Relaxed structures: IrPdGe

Films of IrPdGe with (100) faces were cut to different thicknesses. Each has the bulk's composition, and bare surfaces. Indices refer to the conventional cell of the ordered crystal (P4/nmm). The in-plane lattice was held at the bulk's, and all atoms relaxed.

The (100) surface of IrPdGe (P4/nmm), 3.9 Å film, relaxed in PBE (GPAW):
6
Lattice="3.8962 0 0 0 6.335 0 0 0 14.9458" pbc="T T F"
Ge 1.948 1.566 6.421
Ir 0 6.321 6.537
Pd 1.948 4.05 6.924
Pd 0 2.285 8.022
Ir 1.948 0.014 8.409
Ge 0 4.769 8.525

The (100) surface of IrPdGe (P4/nmm), 5.8 Å film, relaxed in PBE (GPAW):
9
Lattice="3.8962 0 0 0 6.335 0 0 0 16.8916" pbc="T T F"
Ge 1.948 1.55 6.39
Ir 0 0.041 6.524
Pd 1.948 3.959 6.933
Ir 1.948 0.079 8.446
Pd 0 2.266 8.446
Ge 0 4.768 8.446
Pd 1.948 3.959 9.959
Ir 0 0.041 10.367
Ge 1.948 1.55 10.502

The (100) surface of IrPdGe (P4/nmm), 7.8 Å film, relaxed in PBE (GPAW):
12
Lattice="3.8962 0 0 0 6.335 0 0 0 18.8374" pbc="T T F"
Ge 1.948 1.543 6.416
Ir 0 0.008 6.512
Pd 1.948 3.974 6.955
Pd 0 2.286 8.34
Ir 1.948 0.056 8.444
Ge 0 4.751 8.439
Ge 1.948 1.584 10.399
Ir 0 6.279 10.394
Pd 1.948 4.049 10.498
Pd 0 2.361 11.883
Ir 1.948 6.327 12.325
Ge 0 4.792 12.421

The (100) surface of IrPdGe (P4/nmm), 9.7 Å film, relaxed in PBE (GPAW):
15
Lattice="3.8962 0 0 0 6.335 0 0 0 20.7832" pbc="T T F"
Ge 1.948 1.555 6.383
Ir 0 0.034 6.504
Pd 1.948 3.944 7.019
Ir 1.948 0.073 8.409
Pd 0 2.3 8.488
Ge 0 4.776 8.454
Ge 1.948 1.567 10.392
Pd 1.948 3.97 10.392
Ir 0 6.318 10.392
Pd 0 2.3 12.295
Ge 0 4.776 12.329
Ir 1.948 0.073 12.374
Pd 1.948 3.944 13.764
Ir 0 0.034 14.279
Ge 1.948 1.555 14.401
